Relaxed structures: Pd2Cu2Ag3

Biaxial strain was applied to Pd2Cu2Ag3 in the (010) plane. Positive strain is tensile. Indices refer to the conventional cell of the ordered crystal (Cm). The atoms and the rest of the lattice relaxed, so that the only stress is the imposed one.

Pd2Cu2Ag3 (Cm), +1% biaxial strain in the (010) plane, relaxed in r2SCAN (VASP):
{"group": "Cm", "cell": {"a": 8.983, "b": 3.768, "c": 6.288, "beta": 98.17}, "sites": [["Ag", "2a", 0.1459, 0, 0.4338], ["Ag", "2a", 0.2112, 0.5, 0.1406], ["Ag", "2a", 0.2889, 0, 0.8539], ["Cu", "2a", 0.364, 0.5, 0.572], ["Cu", "2a", 0.4975, 0.5, 0.9957], ["Pd", "2a", 0.0628, 0.5, 0.7181], ["Pd", "2a", 0.4296, 0, 0.2859]]}

Pd2Cu2Ag3 (Cm), +1% biaxial strain in the (010) plane, relaxed in PBEsol (VASP):
{"group": "Cm", "cell": {"a": 8.86, "b": 3.748, "c": 6.224, "beta": 98.21}, "sites": [["Ag", "2a", 0.1454, 0, 0.4329], ["Ag", "2a", 0.2117, 0.5, 0.1407], ["Ag", "2a", 0.2889, 0, 0.8543], ["Cu", "2a", 0.3624, 0.5, 0.5724], ["Cu", "2a", 0.4981, 0.5, 0.9963], ["Pd", "2a", 0.064, 0.5, 0.717], ["Pd", "2a", 0.4295, 0, 0.2864]]}

Pd2Cu2Ag3 (Cm), +2% biaxial strain in the (010) plane, relaxed in r2SCAN (VASP):
{"group": "Cm", "cell": {"a": 9.072, "b": 3.701, "c": 6.35, "beta": 98.17}, "sites": [["Ag", "2a", 0.1474, 0, 0.4356], ["Ag", "2a", 0.2097, 0.5, 0.1395], ["Ag", "2a", 0.2896, 0, 0.8534], ["Cu", "2a", 0.3647, 0.5, 0.5701], ["Cu", "2a", 0.4973, 0.5, 0.9968], ["Pd", "2a", 0.0618, 0.5, 0.7189], ["Pd", "2a", 0.4296, 0, 0.2857]]}

Pd2Cu2Ag3 (Cm), +2% biaxial strain in the (010) plane, relaxed in PBEsol (VASP):
{"group": "Cm", "cell": {"a": 8.948, "b": 3.681, "c": 6.285, "beta": 98.21}, "sites": [["Ag", "2a", 0.1469, 0, 0.4344], ["Ag", "2a", 0.2103, 0.5, 0.1395], ["Ag", "2a", 0.2896, 0, 0.8538], ["Cu", "2a", 0.3629, 0.5, 0.5709], ["Cu", "2a", 0.4978, 0.5, 0.9975], ["Pd", "2a", 0.063, 0.5, 0.7176], ["Pd", "2a", 0.4296, 0, 0.2862]]}

Pd2Cu2Ag3 (Cm), +3% biaxial strain in the (010) plane, relaxed in r2SCAN (VASP):
{"group": "Cm", "cell": {"a": 9.161, "b": 3.632, "c": 6.413, "beta": 98.17}, "sites": [["Ag", "2a", 0.1487, 0, 0.4371], ["Ag", "2a", 0.2084, 0.5, 0.1383], ["Ag", "2a", 0.2903, 0, 0.8524], ["Cu", "2a", 0.3651, 0.5, 0.5686], ["Cu", "2a", 0.4969, 0.5, 0.9984], ["Pd", "2a", 0.061, 0.5, 0.7199], ["Pd", "2a", 0.4296, 0, 0.2854]]}

Pd2Cu2Ag3 (Cm), +3% biaxial strain in the (010) plane, relaxed in PBEsol (VASP):
{"group": "Cm", "cell": {"a": 9.036, "b": 3.615, "c": 6.347, "beta": 98.21}, "sites": [["Ag", "2a", 0.1482, 0, 0.4359], ["Ag", "2a", 0.209, 0.5, 0.1384], ["Ag", "2a", 0.2902, 0, 0.853], ["Cu", "2a", 0.3634, 0.5, 0.5695], ["Cu", "2a", 0.4974, 0.5, 0.9987], ["Pd", "2a", 0.0621, 0.5, 0.7185], ["Pd", "2a", 0.4296, 0, 0.286]]}

Pd2Cu2Ag3 (Cm), +3% biaxial strain in the (010) plane, other dimensions held, relaxed in r2SCAN (VASP):
{"group": "Cm", "cell": {"a": 9.161, "b": 3.835, "c": 6.413, "beta": 98.17}, "sites": [["Ag", "2a", 0.146, 0, 0.4348], ["Ag", "2a", 0.2109, 0.5, 0.1407], ["Ag", "2a", 0.2886, 0, 0.8539], ["Cu", "2a", 0.3661, 0.5, 0.571], ["Cu", "2a", 0.4972, 0.5, 0.9949], ["Pd", "2a", 0.0614, 0.5, 0.7186], ["Pd", "2a", 0.4297, 0, 0.286]]}

Pd2Cu2Ag3 (Cm), +3% biaxial strain in the (010) plane, other dimensions held, relaxed in PBEsol (VASP):
{"group": "Cm", "cell": {"a": 9.036, "b": 3.81, "c": 6.347, "beta": 98.21}, "sites": [["Ag", "2a", 0.1456, 0, 0.4338], ["Ag", "2a", 0.2113, 0.5, 0.1407], ["Ag", "2a", 0.2887, 0, 0.8543], ["Cu", "2a", 0.3642, 0.5, 0.5715], ["Cu", "2a", 0.4978, 0.5, 0.9958], ["Pd", "2a", 0.0628, 0.5, 0.7173], ["Pd", "2a", 0.4297, 0, 0.2866]]}
